Relaxed structures: Mg2CeLa

Biaxial strain was applied to Mg2CeLa in the (001) plane. Positive strain is tensile. The atoms and the rest of the lattice relaxed, so that the only stress is the imposed one.

Mg2CeLa (Fm-3m), -1% biaxial strain in the (001) plane, spin-polarized, relaxed in PBEsol (VASP):
{"group": "I4/mmm", "cell": {"a": 5.388, "c": 7.801}, "sites": [["Ce", "2b", 0, 0, 0.5], ["La", "2a", 0, 0, 0], ["Mg", "4d", 0, 0.5, 0.25]]}

Mg2CeLa (Fm-3m), -0.5% biaxial strain in the (001) plane, spin-polarized, relaxed in PBEsol (VASP):
{"group": "I4/mmm", "cell": {"a": 5.416, "c": 7.747}, "sites": [["Ce", "2b", 0, 0, 0.5], ["La", "2a", 0, 0, 0], ["Mg", "4d", 0, 0.5, 0.25]]}

Mg2CeLa (Fm-3m), +0.5% biaxial strain in the (001) plane, spin-polarized, relaxed in PBEsol (VASP):
{"group": "I4/mmm", "cell": {"a": 5.47, "c": 7.647}, "sites": [["Ce", "2b", 0, 0, 0.5], ["La", "2a", 0, 0, 0], ["Mg", "4d", 0, 0.5, 0.25]]}

Mg2CeLa (Fm-3m), +1% biaxial strain in the (001) plane, spin-polarized, relaxed in PBEsol (VASP):
{"group": "I4/mmm", "cell": {"a": 5.497, "c": 7.599}, "sites": [["Ce", "2b", 0, 0, 0.5], ["La", "2a", 0, 0, 0], ["Mg", "4d", 0, 0.5, 0.25]]}

Mg2CeLa (Fm-3m), +1% biaxial strain in the (001) plane, other dimensions held, spin-polarized, relaxed in PBEsol (VASP):
{"group": "I4/mmm", "cell": {"a": 5.497, "c": 7.697}, "sites": [["Ce", "2b", 0, 0, 0.5], ["La", "2a", 0, 0, 0], ["Mg", "4d", 0, 0.5, 0.25]]}
